Relaxed structures: GaAlNAs

In GaAlNAs, one Ga atom in 9 was replaced by Ge, Cd or Sn. All runs used one cell of 36 atoms, in which the atoms and the lattice relaxed.

Ge substituting for Ga in GaAlNAs (P3m1), 1 in 9, relaxed in PBE:
{"group": "R3m", "cell": {"a": 10.909, "c": 18.088}, "sites": [["Al", "9b", 0.2177, 0.4353, 0.9813], ["Al", "9b", 0.2207, 0.1104, 0.6459], ["Al", "9b", 0.2213, 0.1107, 0.9833], ["As", "3a", 0, 0, 0.046], ["As", "3a", 0, 0, 0.3698], ["As", "3a", 0, 0, 0.7106], ["As", "18c", 0.0033, 0.3355, 0.3775], ["Ga", "3a", 0, 0, 0.5096], ["Ga", "3a", 0, 0, 0.8481], ["Ga", "18c", 0.0101, 0.3426, 0.5136], ["Ge", "3a", 0, 0, 0.1893], ["N", "9b", 0.2041, 0.4082, 0.879], ["N", "9b", 0.221, 0.1105, 0.5419], ["N", "9b", 0.2211, 0.1106, 0.8785]]}

Cd substituting for Ga in GaAlNAs (P3m1), 1 in 9, relaxed in PBE:
{"group": "R3m", "cell": {"a": 10.849, "c": 18.243}, "sites": [["Al", "9b", 0.2181, 0.4362, 0.9822], ["Al", "9b", 0.2221, 0.111, 0.6464], ["Al", "9b", 0.2221, 0.4443, 0.6472], ["As", "3a", 0, 0, 0.0403], ["As", "3a", 0, 0, 0.3724], ["As", "3a", 0, 0, 0.7105], ["As", "18c", 0.0005, 0.3311, 0.7118], ["Cd", "3a", 0, 0, 0.183], ["Ga", "3a", 0, 0, 0.5114], ["Ga", "3a", 0, 0, 0.8478], ["Ga", "18c", 0.0007, 0.3269, 0.8475], ["N", "9b", 0.2072, 0.4144, 0.8806], ["N", "9b", 0.2218, 0.4437, 0.5437], ["N", "9b", 0.222, 0.4441, 0.2096]]}

Sn substituting for Ga in GaAlNAs (P3m1), 1 in 9, relaxed in PBE:
{"group": "R3m", "cell": {"a": 10.961, "c": 18.128}, "sites": [["Al", "9b", 0.2166, 0.4333, 0.9824], ["Al", "9b", 0.2208, 0.4417, 0.6489], ["Al", "9b", 0.221, 0.1105, 0.6467], ["As", "3a", 0, 0, 0.038], ["As", "3a", 0, 0, 0.3692], ["As", "3a", 0, 0, 0.7107], ["As", "18c", 0.0032, 0.3358, 0.3779], ["Ga", "3a", 0, 0, 0.5094], ["Ga", "3a", 0, 0, 0.8488], ["Ga", "18c", 0.0112, 0.3425, 0.5138], ["N", "9b", 0.2022, 0.4044, 0.88], ["N", "9b", 0.2214, 0.1107, 0.5427], ["N", "9b", 0.2214, 0.4429, 0.5446], ["Sn", "3a", 0, 0, 0.1879]]}
